Orthorhombic Sc3IrGaAl2SnGe from first principles

This crystal was built from Sc3RhGaAl2Ge2 (Amm2) by replacing 50% of the Ge by Sn in an ordered pattern, then rearranging the Sn and Ge atoms into a pattern of space group Ima2, then replacing Rh by Ir.

How was it computed?
r2SCAN: meta-GGA DFT, gave the structure
HSE06: hybrid DFT, relaxed for itself

Computing times, on virtual CPUs of a shared AMD EPYC server
Method | k-points | One run
r2SCAN | 5×5×5 | 2.5 min on 1 CPU
r2SCAN (second run) | 5×5×5 | 1.7 min on 1 CPU
HSE06 | 5×5×5 | 97 s on 8 CPUs
One run is the wall time to compute the 18-atom cell from scratch, at fixed geometry with those k-points, plus any analysis of its bands, orbitals and charges, which differs between methods.

HSE06 tends to make a metal's bands too wide and its moments too large, so a GGA is often nearer to measurement. The density of states is a broadened average over interpolated bands, and can be 20% or more from the value at the Fermi level itself.

Where are the atoms?
The crystal is orthorhombic (Ima2). Its primitive cell in fractional coordinates:
a, b, c = 6.823, 7.961, 7.961 Å; α, β, γ = 62.36°, 64.63°, 64.63°
Al 0.1834 0.8614 0.3614
Al 0.1959 0.3546 0.8546
Al 0.417 0.6335 0.1335
Al 0.4181 0.1267 0.6267
Sc 0.0142 0.9941 0.9941
Sc 0.0142 0.4941 0.4941
Sc 0.4197 0.1836 0.2081
Sc 0.4197 0.7081 0.6836
Sc 0.8234 0.8045 0.78
Sc 0.8234 0.28 0.3045
Ga 0.6484 0.7494 0.2494
Ga 0.659 0.2388 0.7388
Sn 0.7493 0.413 0.913
Sn 0.0872 0.5751 0.0751
Ge 0.7536 0.9117 0.4117
Ge 0.0889 0.0764 0.5764
Ir 0.4141 0.9941 0.9941
Ir 0.4141 0.4941 0.4941

What does the calculation predict?
Formation energy (eV/atom): r2SCAN gives −0.849, HSE06 gives −0.886
Volume per atom (Å³): r2SCAN gives 18.42, HSE06 gives 18.37
Density of states within 0.4 eV of E_F (states/eV per atom): r2SCAN gives 0.31, HSE06 gives 0.24

It has no band gap in r2SCAN, and the states at the Fermi level are mainly Sc d. It has none in HSE06 either.

What is known of its stability?
At 0 K, the machine-learned potential PET-OMat-S finds no imaginary vibration in a supercell of 36 atoms.